Crystal record: BaLa2Ag (P4mm)

The starting structure is a calculated one from the Alexandria database (agm003166545).

We optimised the atoms and lattice with plane-wave r2SCAN in our DFT code, keeping the symmetry. For comparison we relaxed it with the hybrid HSE06 (our DFT code).

Computing times, on virtual CPUs of a shared AMD EPYC server
Method | k-points | One run
r2SCAN (our DFT code) | 10×10×4 | 57 s on 1 CPU
r2SCAN (VASP) | 10×10×4 | not given
r2SCAN+SOC (our DFT code) | 10×10×4 | 2 min on 1 CPU
HSE06 (our DFT code) | 8×8×3 | 1.8 min on 2 CPUs
One run is the wall time to compute the 4-atom cell from scratch, at fixed geometry with those k-points, plus any analysis of its bands, orbitals and charges, which differs between methods.

The plasma energy is the unscreened one, from the bands' slopes on the Fermi surface, which was sampled on a fine grid of its own, and not on the k-mesh. It is not the plasmon's energy, which is shifted by transitions between bands. Among metals that have been measured, Drude fits to optical data mostly come within 10% of such values for simple and noble metals. They are up to about 40% lower for transition metals and their compounds, and lower still for strongly correlated ones. The mean over directions is a root mean square. The product ρλ of resistivity and mean free path follows from the Fermi surface alone, which was sampled on a fine grid of its own, and not on the k-mesh. It assumes one mean free path λ for all electrons, and gives neither ρ nor λ by itself. The smaller it is, the less resistivity a thin film's or wire's surfaces add. As a guide to real films it is rough: among metals that have been measured, fits to resistivity against thickness match it for some, and are larger for most, at times tenfold. The mean over directions is a harmonic one. HSE06 tends to make a metal's bands too wide and its moments too large, so a GGA is often nearer to measurement.

The crystal is tetragonal (P4mm). Its primitive cell in JSON:
{"lattice_angstrom": [[3.9198, 0.0, 0.0], [0.0, 3.9198, 0.0], [0.0, 0.0, 9.5986]], "species": ["Ag", "Ba", "La", "La"], "fractional": [[0.5, 0.5, 0.2372], [0.0, 0.0, 0.0057], [0.0, 0.0, 0.4094], [0.5, 0.5, 0.6616]]}

At 0 K, PBEsol in our DFT code finds an imaginary vibration in a supercell of 128 atoms, which may only come from too few k-points, though HSE06 finds no imaginary vibration at the zone centre.

Method | Formation energy (eV/atom) | Volume per atom (Å³) | Drude plasma energy (mean over directions), in eV | Resistivity times mean free path, ρλ (mean over directions), in 10⁻¹⁶ Ω m²
r2SCAN | −0.076 | 36.87 | 3.18 | 18.3
HSE06 | −0.068 | 38.00 | n/a | n/a

It has no band gap in r2SCAN. It has none in HSE06 either. PBEsol in our DFT code disagrees on the volume per atom, giving 33.98 Å³. Local-orbital WC in the program SIESTA disagrees on the volume per atom, giving 34.08 Å³.